Orthorhombic Cr6B2Sn5 from first principles

The starting structure is that of Rh6B2Sn5 (P-62m), with Rh replaced by Cr.

Method
VASP relaxed the atoms and the lattice in PBE, with PBE PAW potentials (B, Cr_pv, Sn_d), a 520 eV cutoff, Gaussian smearing of 0.1 eV and 5×4×2 k-points along the computed cell's own vectors. The spins are collinear and spin–orbit coupling is left out, so no moment has an orbital part. An atom's moment is the part within a sphere round it, so the atoms' moments needn't add up to the cell's. In a test, such moments on V to Ni lay typically 0.2 to 0.4 μB from measured ordered moments. In a test, a search of spin orders like the one below ended with antiparallel spins for three in four known antiferromagnets, and with parallel ones for seven in eight ferromagnets.

Computing times, on virtual CPUs of a shared server
Method | k-points | Work | Runs | Total CPU time
PBE (VASP) | 5×4×2 | 1 cell of 26 atoms, relaxed | 15 | 23 h
A total includes any relaxation, mostly from another method's geometry, and further runs for band edges, spin states, other properties or references, whose cells and meshes can differ.

The PBE formation energy is against the pure elements, each relaxed by the same method, and has no fitted corrections. In a test on known compounds, such values lay typically 0.05 eV per atom from measured enthalpies, and over 0.18 in one case of ten.

Results
Property | Method and value
Net spin moment of the 26-atom cell | PBE gives 0.00 μB
Formation energy | PBE gives 0.220 eV/atom
Volume | PBE gives 16.24 Å³ per atom

In PBE the state given has antiparallel spins that cancel, and no gap or one of under 0.1 eV. Its spins started with sizes of 3 μB on Cr. The cell was doubled to hold this order. The crystal was first relaxed from a start with parallel spins, and two other patterns of signs were then tried at that geometry. The lower lay 42 meV per atom of Cr below the first state, so it was relaxed in its turn and is the one given. The first had parallel spins, with a net moment of 8.89 μB for this cell. An order that wasn't tried may lie lower. The relaxation kept the symmetry of the atoms and their starting spins. Any distortions of under 0.02 Å were then averaged out. The crystal started in the space group P-62m and ended in Amm2. That change may belong to this one state at 0 K, and need not be seen in a sample.

As the formation energy is positive, the crystal is unstable against its elements in this method.

Structure
The crystal is orthorhombic (Amm2). Its 26-atom cell in fractional coordinates:
a, b, c = 5.441, 6.684, 11.611 Å; α, β, γ = 90°, 90°, 90°
B 0.5 0.9921 0
B 0 0.9922 0
B 0.5 0.4921 0.5
B 0 0.4922 0.5
Cr 0.737 0.2407 0
Cr 0.2567 0.3816 0.3809
Cr 0.2567 0.8816 0.1191
Cr 0.263 0.2407 0
Cr 0.7433 0.3816 0.3809
Cr 0.7433 0.8816 0.1191
Cr 0.737 0.7407 0.5
Cr 0.2567 0.8816 0.8809
Cr 0.2567 0.3816 0.6191
Cr 0.263 0.7407 0.5
Cr 0.7433 0.8816 0.8809
Cr 0.7433 0.3816 0.6191
Sn 0 0.2037 0.2063
Sn 0 0.594 0
Sn 0 0.7037 0.2937
Sn 0.5 0.5032 0.1694
Sn 0.5 0.0032 0.3306
Sn 0 0.7037 0.7063
Sn 0 0.094 0.5
Sn 0 0.2037 0.7937
Sn 0.5 0.0032 0.6694
Sn 0.5 0.5032 0.8306

Spin moments in μB, in the same order of atoms:
PBE: 0.00 0.00 0.00 0.00 2.23 −1.26 1.26 −2.23 1.26 −1.26 −2.23 1.26 −1.26 2.23 −1.26 1.26 0.00 0.00 0.00 0.00 0.00 0.00 0.00 0.00 0.00 0.00